Crystal record: ZrTa2Co3B5 (P63/mmc)

The starting structure is that of Zr3Al3C5 (P63/mmc), with Al replaced by Co, the Zr on one of its sites replaced by Ta, and C replaced by B.

Method
VASP relaxed the atoms and the lattice in PBE, with PBE PAW potentials (B, Co, Zr_sv, Ta_pv), a 520 eV cutoff, Gaussian smearing of 0.1 eV and 9×9×1 k-points along the computed cell's own vectors. The spins are collinear and spin–orbit coupling is left out, so no moment has an orbital part. An atom's moment is the part within a sphere round it, so the atoms' moments needn't add up to the cell's.

Computing times, on virtual CPUs of a shared Intel Xeon server
Method | k-points | Work | Runs | Total CPU time
PBE (VASP) | 9×9×1 | 1 cell of 22 atoms, relaxed | 5 | 76 min
A total includes any relaxation, mostly from another method's geometry, and further runs for band edges, spin states, other properties or references, whose cells and meshes can differ.

The PBE formation energy is against the pure elements, each relaxed by the same method, and has no fitted corrections. In a test on known compounds, such values lay typically 0.05 eV per atom from measured enthalpies, and over 0.18 in one case of ten. It doesn't show whether the crystal is stable against other compounds.

Structure
The crystal is hexagonal, P63/mmc (No. 194), with a = 3.306 Å, c = 26.604 Å. These and the sites are of the conventional cell, and the computed one has 22 atoms.

Element | Site | Position | Spin moment in PBE (μB)
B | 4f | 1/3, 2/3, 0.0556 | 0.00
B | 4e | 0, 0, 0.1596 | 0.00
B | 2c | 1/3, 2/3, 1/4 | 0.00
Co | 2b | 0, 0, 1/4 | 0.00
Co | 4f | 1/3, 2/3, 0.1796 | 0.00
Zr | 2a | 0, 0, 0 | 0.00
Ta | 4f | 2/3, 1/3, 0.1016 | 0.00

Results
Net spin moment of the 22-atom cell: PBE gives 0.00 μB
Formation energy: PBE gives −0.344 eV/atom
Volume: PBE gives 11.45 Å³ per atom

In PBE the state given has no atom with a moment of 0.1 μB or more, and no gap or one of under 0.1 eV. Its spins started with sizes of 2.5 μB on Co. The crystal was first relaxed from a start with parallel spins, and two other patterns of signs were then tried at that geometry. Both ended with much the same moments as the first. An order that wasn't tried may lie lower. The relaxation kept the symmetry of the atoms and their starting spins. Any distortions of under 0.02 Å were then averaged out.